Relaxed structures: NbO

In NbO, one Nb atom in 12 was replaced by Mn, Fe or Pt. All runs used one cell of 24 atoms, in which the atoms and the lattice relaxed.

Mn substituting for Nb in NbO (Pm-3m), 1 in 12, spin-polarized, relaxed in r2SCAN:
{"group": "I4/mmm", "cell": {"a": 8.436, "c": 8.374}, "sites": [["Mn", "2a", 0, 0, 0], ["Nb", "2b", 0, 0, 0.5], ["Nb", "4c", 0, 0.5, 0], ["Nb", "16n", 0, 0.2524, 0.248], ["O", "8f", 0.25, 0.25, 0.25], ["O", "8i", 0, 0.2519, 0], ["O", "8j", 0, 0.2497, 0.5]]}

Mn substituting for Nb in NbO (Pm-3m), 1 in 12, spin-polarized, relaxed in PBEsol:
{"group": "I4/mmm", "cell": {"a": 8.37, "c": 8.313}, "sites": [["Mn", "2a", 0, 0, 0], ["Nb", "2b", 0, 0, 0.5], ["Nb", "4c", 0, 0.5, 0], ["Nb", "16n", 0, 0.2505, 0.2469], ["O", "8f", 0.25, 0.25, 0.25], ["O", "8i", 0, 0.2505, 0], ["O", "8j", 0, 0.2498, 0.5]]}

Fe substituting for Nb in NbO (Pm-3m), 1 in 12, spin-polarized, relaxed in r2SCAN:
{"group": "I4/mmm", "cell": {"a": 8.421, "c": 8.363}, "sites": [["Fe", "2a", 0, 0, 0], ["Nb", "2b", 0, 0, 0.5], ["Nb", "4c", 0, 0.5, 0], ["Nb", "16n", 0, 0.2522, 0.2476], ["O", "8f", 0.25, 0.25, 0.25], ["O", "8i", 0, 0.2499, 0], ["O", "8j", 0, 0.2498, 0.5]]}

Fe substituting for Nb in NbO (Pm-3m), 1 in 12, spin-polarized, relaxed in PBEsol (doubtful):
{"group": "I4/mmm", "cell": {"a": 8.359, "c": 8.309}, "sites": [["Fe", "2a", 0, 0, 0], ["Nb", "2b", 0, 0, 0.5], ["Nb", "4c", 0, 0.5, 0], ["Nb", "16n", 0, 0.251, 0.2467], ["O", "8f", 0.25, 0.25, 0.25], ["O", "8i", 0, 0.249, 0], ["O", "8j", 0, 0.2498, 0.5]]}

Pt substituting for Nb in NbO (Pm-3m), 1 in 12, relaxed in r2SCAN:
{"group": "I4mm", "cell": {"a": 8.588, "c": 8.337}, "sites": [["Nb", "2a", 0, 0, 0.254], ["Nb", "4b", 0, 0.5, 0.2542], ["Nb", "8d", 0, 0.2552, 0.4984], ["Nb", "8d", 0, 0.2715, 0.9916], ["O", "8c", 0.2497, 0.2497, 0.4991], ["O", "8d", 0, 0.2495, 0.2437], ["O", "8d", 0, 0.2605, 0.7421], ["Pt", "2a", 0, 0, 0.8629]]}

Pt substituting for Nb in NbO (Pm-3m), 1 in 12, relaxed in PBEsol:
{"group": "I4mm", "cell": {"a": 8.492, "c": 8.31}, "sites": [["Nb", "2a", 0, 0, 0.2505], ["Nb", "4b", 0, 0.5, 0.2566], ["Nb", "8d", 0, 0.2526, 0.5006], ["Nb", "8d", 0, 0.2571, 0.9952], ["O", "8c", 0.2496, 0.2496, 0.5], ["O", "8d", 0, 0.2495, 0.2461], ["O", "8d", 0, 0.2647, 0.7427], ["Pt", "2a", 0, 0, 0.8234]]}
